Relaxed structures: Ir3Cu

One point defect at a time was put into Ir3Cu: Cu vacancy; Ir-on-Cu antisite; Cu-on-Ir antisite (next to 12 Ir). The perfect cell has 32 atoms. Its lattice was held, and the atoms relaxed.

Ir3Cu (P4/mmm), relaxed in PBEsol:
{"group": "P4/mmm", "cell": {"a": 2.708, "c": 7.34}, "sites": [["Cu", "1b", 0, 0, 0.5], ["Ir", "1a", 0, 0, 0], ["Ir", "2h", 0.5, 0.5, 0.2539]]}

Ir3Cu (P4/mmm), relaxed in r2SCAN+SOC:
{"group": "P4/mmm", "cell": {"a": 2.715, "c": 7.397}, "sites": [["Cu", "1b", 0, 0, 0.5], ["Ir", "1a", 0, 0, 0], ["Ir", "2h", 0.5, 0.5, 0.2535]]}

A neutral Cu vacancy in Ir3Cu (P4/mmm), 32-atom cell, relaxed in r2SCAN:
{"group": "I4/mmm", "cell": {"a": 7.69, "c": 14.729}, "sites": [["Cu", "2b", 0, 0, 0.5], ["Cu", "4c", 0, 0.5, 0], ["Cu", "8h", 0.2468, 0.2468, 0], ["Ir", "4d", 0, 0.5, 0.25], ["Ir", "4e", 0, 0, 0.2495], ["Ir", "8f", 0.25, 0.25, 0.25], ["Ir", "16n", 0, 0.2478, 0.1222], ["Ir", "16n", 0, 0.2506, 0.3771]]}

A neutral Cu vacancy in Ir3Cu (P4/mmm), 32-atom cell, relaxed in PBEsol:
{"group": "I4/mmm", "cell": {"a": 7.659, "c": 14.681}, "sites": [["Cu", "2b", 0, 0, 0.5], ["Cu", "4c", 0, 0.5, 0], ["Cu", "8h", 0.2471, 0.2471, 0], ["Ir", "4d", 0, 0.5, 0.25], ["Ir", "4e", 0, 0, 0.2495], ["Ir", "8f", 0.25, 0.25, 0.25], ["Ir", "16n", 0, 0.2478, 0.1221], ["Ir", "16n", 0, 0.2506, 0.3772]]}

A neutral Cu vacancy in Ir3Cu (P4/mmm), 32-atom cell, relaxed in r2SCAN+SOC:
{"group": "I4/mmm", "cell": {"a": 7.68, "c": 14.795}, "sites": [["Cu", "2b", 0, 0, 0.5], ["Cu", "4c", 0, 0.5, 0], ["Cu", "8h", 0.2469, 0.2469, 0], ["Ir", "4d", 0, 0.5, 0.25], ["Ir", "4e", 0, 0, 0.2494], ["Ir", "8f", 0.25, 0.25, 0.25], ["Ir", "16n", 0, 0.2479, 0.1224], ["Ir", "16n", 0, 0.2506, 0.3769]]}

A neutral Ir-on-Cu antisite in Ir3Cu (P4/mmm), 32-atom cell, relaxed in r2SCAN:
{"group": "I4/mmm", "cell": {"a": 7.69, "c": 14.729}, "sites": [["Cu", "2b", 0, 0, 0.5], ["Cu", "4c", 0, 0.5, 0], ["Cu", "8h", 0.2494, 0.2494, 0], ["Ir", "2a", 0, 0, 0], ["Ir", "4d", 0, 0.5, 0.25], ["Ir", "4e", 0, 0, 0.2517], ["Ir", "8f", 0.25, 0.25, 0.25], ["Ir", "16n", 0, 0.25, 0.3772], ["Ir", "16n", 0, 0.2501, 0.1243]]}

A neutral Ir-on-Cu antisite in Ir3Cu (P4/mmm), 32-atom cell, relaxed in PBEsol:
{"group": "I4/mmm", "cell": {"a": 7.659, "c": 14.681}, "sites": [["Cu", "2b", 0, 0, 0.5], ["Cu", "4c", 0, 0.5, 0], ["Cu", "8h", 0.2491, 0.2491, 0], ["Ir", "2a", 0, 0, 0], ["Ir", "4d", 0, 0.5, 0.25], ["Ir", "4e", 0, 0, 0.2515], ["Ir", "8f", 0.25, 0.25, 0.25], ["Ir", "16n", 0, 0.2499, 0.3773], ["Ir", "16n", 0, 0.2502, 0.1242]]}

A neutral Ir-on-Cu antisite in Ir3Cu (P4/mmm), 32-atom cell, relaxed in r2SCAN+SOC:
{"group": "I4/mmm", "cell": {"a": 7.68, "c": 14.795}, "sites": [["Cu", "2b", 0, 0, 0.5], ["Cu", "4c", 0, 0.5, 0], ["Cu", "8h", 0.2497, 0.2497, 0], ["Ir", "2a", 0, 0, 0], ["Ir", "4d", 0, 0.5, 0.25], ["Ir", "4e", 0, 0, 0.2516], ["Ir", "8f", 0.25, 0.25, 0.25], ["Ir", "16n", 0, 0.2499, 0.377], ["Ir", "16n", 0, 0.2504, 0.1242]]}

A neutral Cu-on-Ir antisite (next to 12 Ir) in Ir3Cu (P4/mmm), 32-atom cell, relaxed in r2SCAN:
{"group": "I4/mmm", "cell": {"a": 7.69, "c": 14.729}, "sites": [["Cu", "2a", 0, 0, 0], ["Cu", "4d", 0, 0.5, 0.25], ["Cu", "4e", 0, 0, 0.2493], ["Cu", "8f", 0.25, 0.25, 0.25], ["Ir", "2b", 0, 0, 0.5], ["Ir", "4c", 0, 0.5, 0], ["Ir", "8h", 0.2493, 0.2493, 0.5], ["Ir", "16n", 0, 0.2483, 0.1258], ["Ir", "16n", 0, 0.2502, 0.3728]]}

A neutral Cu-on-Ir antisite (next to 12 Ir) in Ir3Cu (P4/mmm), 32-atom cell, relaxed in PBEsol:
{"group": "I4/mmm", "cell": {"a": 7.659, "c": 14.681}, "sites": [["Cu", "2a", 0, 0, 0], ["Cu", "4d", 0, 0.5, 0.25], ["Cu", "4e", 0, 0, 0.2493], ["Cu", "8f", 0.25, 0.25, 0.25], ["Ir", "2b", 0, 0, 0.5], ["Ir", "4c", 0, 0.5, 0], ["Ir", "8h", 0.2492, 0.2492, 0.5], ["Ir", "16n", 0, 0.2485, 0.126], ["Ir", "16n", 0, 0.2502, 0.3727]]}

A neutral Cu-on-Ir antisite (next to 12 Ir) in Ir3Cu (P4/mmm), 32-atom cell, relaxed in r2SCAN+SOC:
{"group": "I4/mmm", "cell": {"a": 7.68, "c": 14.795}, "sites": [["Cu", "2a", 0, 0, 0], ["Cu", "4d", 0, 0.5, 0.25], ["Cu", "4e", 0, 0, 0.2493], ["Cu", "8f", 0.25, 0.25, 0.25], ["Ir", "2b", 0, 0, 0.5], ["Ir", "4c", 0, 0.5, 0], ["Ir", "8h", 0.2495, 0.2495, 0.5], ["Ir", "16n", 0, 0.2483, 0.1258], ["Ir", "16n", 0, 0.2501, 0.3729]]}
